Relaxed structures: Sr3Ca4

The outermost plane of Ca on both faces of a (101) film of Sr3Ca4 was replaced by Y, Ba or La. The film has 14 atoms in its cell. They relaxed, at the in-plane lattice that an earlier step gave it.

A (101) film of Sr3Ca4, about 9 Å thick ({710} on the underlying cubic axes), relaxed in PBEsol:
14
Lattice="4.5613 0 0 -2.2806 15.3145 0 0 0 21.3637" pbc="T T F"
Ca 2.281 2.08 6.601
Sr 2.281 6.115 7.025
Ca 2.281 10.428 7.894
Sr 2.281 14.55 8.357
Ca 0 3.562 9.073
Sr 0 7.975 9.816
Ca 0 12.082 10.511
Ca 2.281 1.195 10.853
Sr 2.281 5.301 11.547
Ca 2.281 9.714 12.291
Sr 2.281 14.041 13.007
Ca 0 2.849 13.47
Sr 0 7.162 14.339
Ca 0 11.196 14.763

A (101) film of Sr3Ca4, about 9 Å thick ({710} on the underlying cubic axes), relaxed in r2SCAN:
14
Lattice="4.5613 0 0 -2.2806 15.3145 0 0 0 21.3637" pbc="T T F"
Ca 2.281 2.183 6.249
Sr 2.281 6.22 6.805
Ca 2.281 10.497 7.667
Sr 2.281 14.634 8.16
Ca 0 3.549 8.908
Sr 0 8.032 9.763
Ca 0 12.128 10.44
Ca 2.281 1.148 10.923
Sr 2.281 5.245 11.6
Ca 2.281 9.727 12.456
Sr 2.281 13.956 13.203
Ca 0 2.779 13.697
Sr 0 7.056 14.559
Ca 0 11.094 15.115

A (101) film of Sr3Ca4, about 9 Å thick ({710} on the underlying cubic axes), with Y for the outermost Ca, relaxed in PBEsol:
14
Lattice="4.5613 0 0 -2.2806 15.3145 0 0 0 21.1546" pbc="T T F"
Sr 2.281 5.921 6.917
Y 2.281 2.06 7.072
Ca 2.281 10.357 7.772
Sr 2.281 14.517 8.224
Ca 0 3.655 9.135
Sr 0 7.909 9.64
Ca 0 12.061 10.449
Ca 2.281 1.215 10.706
Sr 2.281 5.367 11.515
Ca 2.281 9.621 12.02
Sr 2.281 14.074 12.931
Ca 0 2.919 13.383
Y 0 11.217 14.083
Sr 0 7.355 14.238

A (101) film of Sr3Ca4, about 9 Å thick ({710} on the underlying cubic axes), with Y for the outermost Ca, relaxed in r2SCAN:
14
Lattice="4.5613 0 0 -2.2806 15.3145 0 0 0 21.1546" pbc="T T F"
Sr 2.281 6.045 6.629
Y 2.281 2.098 6.852
Ca 2.281 10.392 7.531
Sr 2.281 14.528 8.113
Ca 0 3.717 8.966
Sr 0 7.946 9.551
Ca 0 12.019 10.452
Ca 2.281 1.257 10.703
Sr 2.281 5.33 11.603
Ca 2.281 9.559 12.189
Sr 2.281 14.063 13.042
Ca 0 2.884 13.623
Y 0 11.179 14.303
Sr 0 7.232 14.526

A (101) film of Sr3Ca4, about 9 Å thick ({710} on the underlying cubic axes), with Ba for the outermost Ca, relaxed in PBEsol:
14
Lattice="4.5613 0 0 -2.2806 15.3145 0 0 0 21.1546" pbc="T T F"
Ba 2.281 2.037 6.024
Sr 2.281 6.213 6.897
Ca 2.281 10.436 7.775
Sr 2.281 14.514 8.323
Ca 0 3.575 8.877
Sr 0 8.003 9.741
Ca 0 12.026 10.426
Ca 2.281 1.25 10.729
Sr 2.281 5.273 11.414
Ca 2.281 9.701 12.277
Sr 2.281 14.077 12.832
Ca 0 2.84 13.379
Sr 0 7.063 14.257
Ba 0 11.239 15.13

A (101) film of Sr3Ca4, about 9 Å thick ({710} on the underlying cubic axes), with Ba for the outermost Ca, relaxed in r2SCAN:
14
Lattice="4.5613 0 0 -2.2806 15.3145 0 0 0 21.1546" pbc="T T F"
Ba 2.281 2.099 5.659
Sr 2.281 6.31 6.639
Ca 2.281 10.506 7.522
Sr 2.281 14.593 8.195
Ca 0 3.584 8.716
Sr 0 8.038 9.654
Ca 0 12.037 10.344
Ca 2.281 1.24 10.811
Sr 2.281 5.238 11.501
Ca 2.281 9.693 12.439
Sr 2.281 13.998 12.96
Ca 0 2.77 13.633
Sr 0 6.966 14.516
Ba 0 11.177 15.496

A (101) film of Sr3Ca4, about 9 Å thick ({710} on the underlying cubic axes), with La for the outermost Ca, relaxed in PBEsol:
14
Lattice="4.5613 0 0 -2.2806 15.3145 0 0 0 21.1546" pbc="T T F"
La 2.281 2.054 6.884
Sr 2.281 5.98 6.926
Ca 2.281 10.346 7.808
Sr 2.281 14.472 8.171
Ca 0 3.659 9.108
Sr 0 7.92 9.673
Ca 0 12.093 10.492
Ca 2.281 1.183 10.663
Sr 2.281 5.357 11.482
Ca 2.281 9.617 12.046
Sr 2.281 14.119 12.984
Ca 0 2.93 13.346
Sr 0 7.296 14.229
La 0 11.222 14.271

A (101) film of Sr3Ca4, about 9 Å thick ({710} on the underlying cubic axes), with La for the outermost Ca, relaxed in r2SCAN:
14
Lattice="4.5613 0 0 -2.2806 15.3145 0 0 0 21.1546" pbc="T T F"
La 2.281 2.089 6.625
Sr 2.281 6.109 6.67
Ca 2.281 10.391 7.566
Sr 2.281 14.503 8.086
Ca 0 3.686 8.917
Sr 0 7.972 9.61
Ca 0 12.051 10.475
Ca 2.281 1.225 10.679
Sr 2.281 5.305 11.545
Ca 2.281 9.59 12.237
Sr 2.281 14.087 13.068
Ca 0 2.886 13.589
Sr 0 7.167 14.485
La 0 11.187 14.53
